Relaxed structures: Ti3Ni4Ge4

Biaxial strain was applied to Ti3Ni4Ge4 in the (001) plane. Positive strain is tensile. Indices refer to the conventional cell of the ordered crystal (Immm). The atoms and the rest of the lattice relaxed, so that the only stress is the imposed one.

Ti3Ni4Ge4 (Immm), relaxed in vdW-DF3-opt1 (Quantum ESPRESSO):
{"group": "Immm", "cell": {"a": 3.759, "b": 6.41, "c": 12.367}, "sites": [["Ge", "4h", 0, 0.2, 0.5], ["Ge", "4i", 0, 0, 0.2133], ["Ni", "8l", 0, 0.2985, 0.3217], ["Ti", "2a", 0, 0, 0], ["Ti", "4j", 0, 0.5, 0.1245]]}

Ti3Ni4Ge4 (Immm), -1% biaxial strain in the (001) plane, relaxed in r2SCAN (VASP):
{"group": "Immm", "cell": {"a": 3.74, "b": 6.37, "c": 12.486}, "sites": [["Ge", "4h", 0, 0.1996, 0.5], ["Ge", "4i", 0, 0, 0.213], ["Ni", "8l", 0, 0.2975, 0.3224], ["Ti", "2a", 0, 0, 0], ["Ti", "4j", 0, 0.5, 0.1256]]}

Ti3Ni4Ge4 (Immm), -1% biaxial strain in the (001) plane, relaxed in PBEsol (GPAW):
{"group": "Immm", "cell": {"a": 3.725, "b": 6.342, "c": 12.439}, "sites": [["Ge", "4h", 0, 0.2002, 0.5], ["Ge", "4i", 0, 0, 0.2135], ["Ni", "8l", 0, 0.2982, 0.3227], ["Ti", "2a", 0, 0, 0], ["Ti", "4j", 0, 0.5, 0.1247]]}

Ti3Ni4Ge4 (Immm), -1% biaxial strain in the (001) plane, relaxed in vdW-DF3-opt1 (Quantum ESPRESSO):
{"group": "Immm", "cell": {"a": 3.721, "b": 6.346, "c": 12.453}, "sites": [["Ge", "4h", 0, 0.2003, 0.5], ["Ge", "4i", 0, 0, 0.2131], ["Ni", "8l", 0, 0.2973, 0.3227], ["Ti", "2a", 0, 0, 0], ["Ti", "4j", 0, 0.5, 0.1248]]}

Ti3Ni4Ge4 (Immm), -0.5% biaxial strain in the (001) plane, relaxed in r2SCAN (VASP):
{"group": "Immm", "cell": {"a": 3.759, "b": 6.402, "c": 12.442}, "sites": [["Ge", "4h", 0, 0.1994, 0.5], ["Ge", "4i", 0, 0, 0.213], ["Ni", "8l", 0, 0.2981, 0.3219], ["Ti", "2a", 0, 0, 0], ["Ti", "4j", 0, 0.5, 0.1254]]}

Ti3Ni4Ge4 (Immm), -0.5% biaxial strain in the (001) plane, relaxed in PBEsol (GPAW):
{"group": "Immm", "cell": {"a": 3.744, "b": 6.374, "c": 12.395}, "sites": [["Ge", "4h", 0, 0.2, 0.5], ["Ge", "4i", 0, 0, 0.2136], ["Ni", "8l", 0, 0.2987, 0.3222], ["Ti", "2a", 0, 0, 0], ["Ti", "4j", 0, 0.5, 0.1245]]}

Ti3Ni4Ge4 (Immm), -0.5% biaxial strain in the (001) plane, relaxed in vdW-DF3-opt1 (Quantum ESPRESSO):
{"group": "Immm", "cell": {"a": 3.74, "b": 6.378, "c": 12.409}, "sites": [["Ge", "4h", 0, 0.2001, 0.5], ["Ge", "4i", 0, 0, 0.2132], ["Ni", "8l", 0, 0.2979, 0.3222], ["Ti", "2a", 0, 0, 0], ["Ti", "4j", 0, 0.5, 0.1247]]}

Ti3Ni4Ge4 (Immm), +0.5% biaxial strain in the (001) plane, relaxed in r2SCAN (VASP):
{"group": "Immm", "cell": {"a": 3.797, "b": 6.466, "c": 12.361}, "sites": [["Ge", "4h", 0, 0.1991, 0.5], ["Ge", "4i", 0, 0, 0.2133], ["Ni", "8l", 0, 0.2992, 0.3211], ["Ti", "2a", 0, 0, 0], ["Ti", "4j", 0, 0.5, 0.1251]]}

Ti3Ni4Ge4 (Immm), +0.5% biaxial strain in the (001) plane, relaxed in PBEsol (GPAW):
{"group": "Immm", "cell": {"a": 3.782, "b": 6.438, "c": 12.314}, "sites": [["Ge", "4h", 0, 0.1996, 0.5], ["Ge", "4i", 0, 0, 0.2139], ["Ni", "8l", 0, 0.2999, 0.3213], ["Ti", "2a", 0, 0, 0], ["Ti", "4j", 0, 0.5, 0.1243]]}

Ti3Ni4Ge4 (Immm), +0.5% biaxial strain in the (001) plane, relaxed in vdW-DF3-opt1 (Quantum ESPRESSO):
{"group": "Immm", "cell": {"a": 3.778, "b": 6.442, "c": 12.327}, "sites": [["Ge", "4h", 0, 0.1998, 0.5], ["Ge", "4i", 0, 0, 0.2135], ["Ni", "8l", 0, 0.2991, 0.3213], ["Ti", "2a", 0, 0, 0], ["Ti", "4j", 0, 0.5, 0.1244]]}

Ti3Ni4Ge4 (Immm), +1% biaxial strain in the (001) plane, relaxed in r2SCAN (VASP):
{"group": "Immm", "cell": {"a": 3.815, "b": 6.498, "c": 12.323}, "sites": [["Ge", "4h", 0, 0.1988, 0.5], ["Ge", "4i", 0, 0, 0.2135], ["Ni", "8l", 0, 0.2997, 0.3206], ["Ti", "2a", 0, 0, 0], ["Ti", "4j", 0, 0.5, 0.125]]}

Ti3Ni4Ge4 (Immm), +1% biaxial strain in the (001) plane, relaxed in PBEsol (GPAW):
{"group": "Immm", "cell": {"a": 3.801, "b": 6.47, "c": 12.275}, "sites": [["Ge", "4h", 0, 0.1994, 0.5], ["Ge", "4i", 0, 0, 0.2141], ["Ni", "8l", 0, 0.3005, 0.3209], ["Ti", "2a", 0, 0, 0], ["Ti", "4j", 0, 0.5, 0.1242]]}

Ti3Ni4Ge4 (Immm), +1% biaxial strain in the (001) plane, relaxed in vdW-DF3-opt1 (Quantum ESPRESSO):
{"group": "Immm", "cell": {"a": 3.796, "b": 6.474, "c": 12.288}, "sites": [["Ge", "4h", 0, 0.1996, 0.5], ["Ge", "4i", 0, 0, 0.2137], ["Ni", "8l", 0, 0.2997, 0.3209], ["Ti", "2a", 0, 0, 0], ["Ti", "4j", 0, 0.5, 0.1243]]}

Ti3Ni4Ge4 (Immm), +1% biaxial strain in the (001) plane, other dimensions held, relaxed in r2SCAN (VASP):
{"group": "Immm", "cell": {"a": 3.815, "b": 6.498, "c": 12.401}, "sites": [["Ge", "4h", 0, 0.199, 0.5], ["Ge", "4i", 0, 0, 0.2134], ["Ni", "8l", 0, 0.2992, 0.3209], ["Ti", "2a", 0, 0, 0], ["Ti", "4j", 0, 0.5, 0.1252]]}

Ti3Ni4Ge4 (Immm), +1% biaxial strain in the (001) plane, other dimensions held, relaxed in PBEsol (GPAW):
{"group": "Immm", "cell": {"a": 3.801, "b": 6.47, "c": 12.354}, "sites": [["Ge", "4h", 0, 0.1996, 0.5], ["Ge", "4i", 0, 0, 0.2141], ["Ni", "8l", 0, 0.3001, 0.3212], ["Ti", "2a", 0, 0, 0], ["Ti", "4j", 0, 0.5, 0.1244]]}

Ti3Ni4Ge4 (Immm), +1% biaxial strain in the (001) plane, other dimensions held, relaxed in vdW-DF3-opt1 (Quantum ESPRESSO):
{"group": "Immm", "cell": {"a": 3.796, "b": 6.474, "c": 12.367}, "sites": [["Ge", "4h", 0, 0.1998, 0.5], ["Ge", "4i", 0, 0, 0.2136], ["Ni", "8l", 0, 0.2992, 0.3211], ["Ti", "2a", 0, 0, 0], ["Ti", "4j", 0, 0.5, 0.1245]]}
